Relaxed structures: Sr2In2O5

In Sr2In2O5, every In atom was replaced by Al, Sc or Ga. Each began in the structure of Sr2In2O5, and the atoms and the lattice relaxed within its symmetry.

Sr2In2O5 (C2/m), relaxed in PBEsol:
{"group": "C2/m", "cell": {"a": 11.588, "b": 4.103, "c": 6.692, "beta": 123.86}, "sites": [["In", "4i", 0.1114, 0, 0.8064], ["O", "2a", 0, 0, 0], ["O", "4i", 0.1224, 0, 0.4984], ["O", "4i", 0.1501, 0.5, 0.9193], ["Sr", "4i", 0.1243, 0.5, 0.2732]]}

Sr2In2O5 (C2/m), relaxed in r2SCAN+D3(BJ)-ATM:
{"group": "C2/m", "cell": {"a": 11.586, "b": 4.119, "c": 6.672, "beta": 123.81}, "sites": [["In", "4i", 0.1118, 0, 0.8082], ["O", "2a", 0, 0, 0], ["O", "4i", 0.1221, 0, 0.4997], ["O", "4i", 0.1503, 0.5, 0.9161], ["Sr", "4i", 0.1243, 0.5, 0.2752]]}

Sr2Al2O5 (C2/m), relaxed in r2SCAN:
{"group": "C2/m", "cell": {"a": 10.38, "b": 3.808, "c": 5.986, "beta": 104.19}, "sites": [["Al", "4i", 0.1527, 0, 0.895], ["O", "2a", 0, 0, 0], ["O", "4i", 0.145, 0, 0.5984], ["O", "4i", 0.172, 0.5, 0.9441], ["Sr", "4i", 0.1031, 0.5, 0.3291]]}

Sr2Al2O5 (C2/m), relaxed in PBEsol:
{"group": "C2/m", "cell": {"a": 10.399, "b": 3.813, "c": 5.937, "beta": 104.72}, "sites": [["Al", "4i", 0.1521, 0, 0.893], ["O", "2a", 0, 0, 0], ["O", "4i", 0.1461, 0, 0.5933], ["O", "4i", 0.1712, 0.5, 0.9425], ["Sr", "4i", 0.1047, 0.5, 0.3286]]}

Sr2Al2O5 (C2/m), relaxed in r2SCAN+D3(BJ)-ATM:
{"group": "C2/m", "cell": {"a": 10.344, "b": 3.804, "c": 5.966, "beta": 104.31}, "sites": [["Al", "4i", 0.1527, 0, 0.8947], ["O", "2a", 0, 0, 0], ["O", "4i", 0.145, 0, 0.5975], ["O", "4i", 0.1716, 0.5, 0.943], ["Sr", "4i", 0.1027, 0.5, 0.3289]]}

Sr2Sc2O5 (C2/m), relaxed in r2SCAN:
{"group": "C2/m", "cell": {"a": 11.521, "b": 4.056, "c": 6.541, "beta": 124.48}, "sites": [["O", "2a", 0, 0, 0], ["O", "4i", 0.1184, 0, 0.7308], ["O", "4i", 0.1525, 0.5, 0.3884], ["Sc", "4i", 0.1155, 0, 0.4168], ["Sr", "4i", 0.1245, 0.5, 0.9692]]}

Sr2Sc2O5 (C2/m), relaxed in PBEsol:
{"group": "C2/m", "cell": {"a": 11.463, "b": 4.027, "c": 6.504, "beta": 124.47}, "sites": [["O", "2a", 0, 0, 0], ["O", "4i", 0.1182, 0, 0.7315], ["O", "4i", 0.1527, 0.5, 0.3867], ["Sc", "4i", 0.1154, 0, 0.4165], ["Sr", "4i", 0.1248, 0.5, 0.9705]]}

Sr2Sc2O5 (C2/m), relaxed in r2SCAN+D3(BJ)-ATM:
{"group": "C2/m", "cell": {"a": 11.485, "b": 4.051, "c": 6.518, "beta": 124.47}, "sites": [["O", "2a", 0, 0, 0], ["O", "4i", 0.1184, 0, 0.7312], ["O", "4i", 0.1525, 0.5, 0.3886], ["Sc", "4i", 0.1154, 0, 0.4163], ["Sr", "4i", 0.1245, 0.5, 0.9688]]}

Sr2Ga2O5 (C2/m), relaxed in r2SCAN:
{"group": "C2/m", "cell": {"a": 10.706, "b": 4.005, "c": 5.93, "beta": 107.15}, "sites": [["Ga", "4i", 0.1499, 0, 0.883], ["O", "2a", 0, 0, 0], ["O", "4i", 0.1483, 0, 0.5747], ["O", "4i", 0.1681, 0.5, 0.935], ["Sr", "4i", 0.1065, 0.5, 0.3232]]}

Sr2Ga2O5 (C2/m), relaxed in PBEsol:
{"group": "C2/m", "cell": {"a": 10.714, "b": 4.004, "c": 5.895, "beta": 107.66}, "sites": [["Ga", "4i", 0.1491, 0, 0.8802], ["O", "2a", 0, 0, 0], ["O", "4i", 0.1487, 0, 0.5699], ["O", "4i", 0.1674, 0.5, 0.9341], ["Sr", "4i", 0.1078, 0.5, 0.3219]]}

Sr2Ga2O5 (C2/m), relaxed in r2SCAN+D3(BJ)-ATM:
{"group": "C2/m", "cell": {"a": 10.668, "b": 4.005, "c": 5.904, "beta": 107.32}, "sites": [["Ga", "4i", 0.1498, 0, 0.8826], ["O", "2a", 0, 0, 0], ["O", "4i", 0.1483, 0, 0.5734], ["O", "4i", 0.1676, 0.5, 0.9334], ["Sr", "4i", 0.1062, 0.5, 0.3234]]}

Sr2Ga2O5 (C2/m), held on the lattice of Sr2In2O5, relaxed in r2SCAN:
{"group": "C2/m", "cell": {"a": 11.622, "b": 4.124, "c": 6.694, "beta": 123.85}, "sites": [["Ga", "4i", 0.149, 0, 0.8375], ["O", "2a", 0, 0, 0], ["O", "4i", 0.1428, 0, 0.5575], ["O", "4i", 0.1581, 0.5, 0.9046], ["Sr", "4i", 0.1065, 0.5, 0.2955]]}

Sr2Ga2O5 (C2/m), held on the lattice of Sr2In2O5, relaxed in PBEsol:
{"group": "C2/m", "cell": {"a": 11.588, "b": 4.103, "c": 6.692, "beta": 123.86}, "sites": [["Ga", "4i", 0.1464, 0, 0.8335], ["O", "2a", 0, 0, 0], ["O", "4i", 0.1409, 0, 0.5519], ["O", "4i", 0.1576, 0.5, 0.9082], ["Sr", "4i", 0.1073, 0.5, 0.2919]]}

Sr2Ga2O5 (C2/m), held on the lattice of Sr2In2O5, relaxed in r2SCAN+D3(BJ)-ATM:
{"group": "C2/m", "cell": {"a": 11.586, "b": 4.119, "c": 6.672, "beta": 123.81}, "sites": [["Ga", "4i", 0.148, 0, 0.8375], ["O", "2a", 0, 0, 0], ["O", "4i", 0.142, 0, 0.5565], ["O", "4i", 0.158, 0.5, 0.9051], ["Sr", "4i", 0.1069, 0.5, 0.2957]]}
